Monoclinic FeCo2Pd2Pt from first principles

This crystal was modelled from FeCo2Pd3 (P3m1; itself made from Co by substitution) by replacing 33.3% of the Pd by Pt in an ordered pattern.

How was it computed?
We optimised the atoms and lattice with plane-wave PBEsol, keeping the symmetry. For comparison we relaxed it with the machine-learned potential SevenNet-l3i5.

Computing times, on virtual CPUs of a shared AMD EPYC server
Method | k-points | One run
PBEsol | 17×17×17 | 9.3 min on 16 CPUs
SevenNet-l3i5 | n/a | under 1 s on 1 CPU
One run is the wall time to compute the 12-atom cell from scratch, at fixed geometry with those k-points, plus any analysis of its bands, orbitals and charges, which differs between methods.

A machine-learned potential finds that this structure, once disturbed, distorts and gains at least 5 meV per atom. The density of states is a broadened average over interpolated bands, and can be 20% or more from the value at the Fermi level itself. Bulk FeCo2Pd2Pt was computed with parallel spins. At its relaxed geometry under PBEsol, the lower of two antiparallel starts ends within 15 meV per magnetic atom, so the true order is left open. The k-mesh alone changes the proportions of a cell here by 1.1%, so axial ratios and single lattice constants are uncertain by about that much.

Where are the atoms?
The crystal is monoclinic, Cm (No. 8), with a = 25.656 Å, b = 2.666 Å, c = 4.637 Å, β = 99.8°. Its sites are Fe 2a (0.0774, 0, 0.758), 2a (0.5769, 0, 0.260); Co 2a (0.0040, 0, 0.985), 2a (0.5032, 0, 0.488), 2a (0.3360, 0, 0.008), 2a (0.8354, 0, 0.493); Pt 2a (0.6599, 0, 0.000), 2a (0.9193, 0, 0.249); Pd 2a (0.1611, 0, 0.501), 2a (0.2535, 0, 0.254), 2a (0.7548, 0, 0.756), 2a (0.4186, 0, 0.748).

What does the calculation predict?
Property | Method and value
Formation energy (eV/atom) | PBEsol gives 0.033, SevenNet-l3i5 gives 0.047
Spin moment per atom (μB) | PBEsol gives 1.22
Volume per atom (Å³) | PBEsol gives 13.02, SevenNet-l3i5 gives 13.57
Density of states within 0.4 eV of E_F (states/eV per atom) | PBEsol gives 1.11

It has no band gap in PBEsol, and the states at the Fermi level are mainly Co d and Pd d.

What is known of its stability?
At 0 K, SevenNet-l3i5 finds no imaginary vibration at the zone centre. In PBEsol it is unstable against its elements.